Relaxed structures: Ge2Sb4Se3Te5

In Ge2Sb4Se3Te5, every Sb atom was replaced by Sc or Bi. Each began in the structure of Ge2Sb4Se3Te5, and the atoms and the lattice relaxed within its symmetry.

Ge2Sb4Se3Te5 (R3m), relaxed in LDA (SIESTA):
{"group": "R3m", "cell": {"a": 4.165, "c": 78.685}, "sites": [["Ge", "3a", 0, 0, 0.2135], ["Ge", "3a", 0, 0, 0.7163], ["Sb", "3a", 0, 0, 0.0056], ["Sb", "3a", 0, 0, 0.2876], ["Sb", "3a", 0, 0, 0.4976], ["Sb", "3a", 0, 0, 0.785], ["Se", "3a", 0, 0, 0.0652], ["Se", "3a", 0, 0, 0.1423], ["Se", "3a", 0, 0, 0.3585], ["Te", "3a", 0, 0, 0.4297], ["Te", "3a", 0, 0, 0.5655], ["Te", "3a", 0, 0, 0.6475], ["Te", "3a", 0, 0, 0.8538], ["Te", "3a", 0, 0, 0.932]]}

Ge2Sc4Se3Te5 (R3m), relaxed in rev-vdW-DF2 (VASP):
{"group": "R3m", "cell": {"a": 3.973, "c": 82.436}, "sites": [["Ge", "3a", 0, 0, 0.2128], ["Ge", "3a", 0, 0, 0.717], ["Sc", "3a", 0, 0, 0.0028], ["Sc", "3a", 0, 0, 0.2892], ["Sc", "3a", 0, 0, 0.4957], ["Sc", "3a", 0, 0, 0.7889], ["Se", "3a", 0, 0, 0.0663], ["Se", "3a", 0, 0, 0.1428], ["Se", "3a", 0, 0, 0.3521], ["Te", "3a", 0, 0, 0.4357], ["Te", "3a", 0, 0, 0.5648], ["Te", "3a", 0, 0, 0.646], ["Te", "3a", 0, 0, 0.8497], ["Te", "3a", 0, 0, 0.9361]]}

Ge2Sc4Se3Te5 (R3m), relaxed in LDA (SIESTA):
{"group": "R3m", "cell": {"a": 3.917, "c": 80.343}, "sites": [["Ge", "3a", 0, 0, 0.2834], ["Ge", "3a", 0, 0, 0.7875], ["Sc", "3a", 0, 0, 0.2113], ["Sc", "3a", 0, 0, 0.5044], ["Sc", "3a", 0, 0, 0.7107], ["Sc", "3a", 0, 0, 0.997], ["Se", "3a", 0, 0, 0.6471], ["Se", "3a", 0, 0, 0.8573], ["Se", "3a", 0, 0, 0.9335], ["Te", "3a", 0, 0, 0.0642], ["Te", "3a", 0, 0, 0.1498], ["Te", "3a", 0, 0, 0.3538], ["Te", "3a", 0, 0, 0.435], ["Te", "3a", 0, 0, 0.565]]}

Ge2Bi4Se3Te5 (R3m), relaxed in rev-vdW-DF2 (VASP):
{"group": "R3m", "cell": {"a": 4.262, "c": 81.329}, "sites": [["Bi", "3a", 0, 0, 0.006], ["Bi", "3a", 0, 0, 0.2872], ["Bi", "3a", 0, 0, 0.498], ["Bi", "3a", 0, 0, 0.7848], ["Ge", "3a", 0, 0, 0.2139], ["Ge", "3a", 0, 0, 0.7167], ["Se", "3a", 0, 0, 0.0646], ["Se", "3a", 0, 0, 0.1424], ["Se", "3a", 0, 0, 0.3587], ["Te", "3a", 0, 0, 0.4295], ["Te", "3a", 0, 0, 0.5649], ["Te", "3a", 0, 0, 0.6475], ["Te", "3a", 0, 0, 0.8541], ["Te", "3a", 0, 0, 0.9317]]}

Ge2Bi4Se3Te5 (R3m), relaxed in LDA (SIESTA):
{"group": "R3m", "cell": {"a": 4.233, "c": 79.469}, "sites": [["Bi", "3a", 0, 0, 0.006], ["Bi", "3a", 0, 0, 0.2868], ["Bi", "3a", 0, 0, 0.4982], ["Bi", "3a", 0, 0, 0.7845], ["Ge", "3a", 0, 0, 0.2139], ["Ge", "3a", 0, 0, 0.7167], ["Se", "3a", 0, 0, 0.065], ["Se", "3a", 0, 0, 0.1425], ["Se", "3a", 0, 0, 0.3592], ["Te", "3a", 0, 0, 0.4289], ["Te", "3a", 0, 0, 0.5652], ["Te", "3a", 0, 0, 0.6474], ["Te", "3a", 0, 0, 0.8547], ["Te", "3a", 0, 0, 0.931]]}
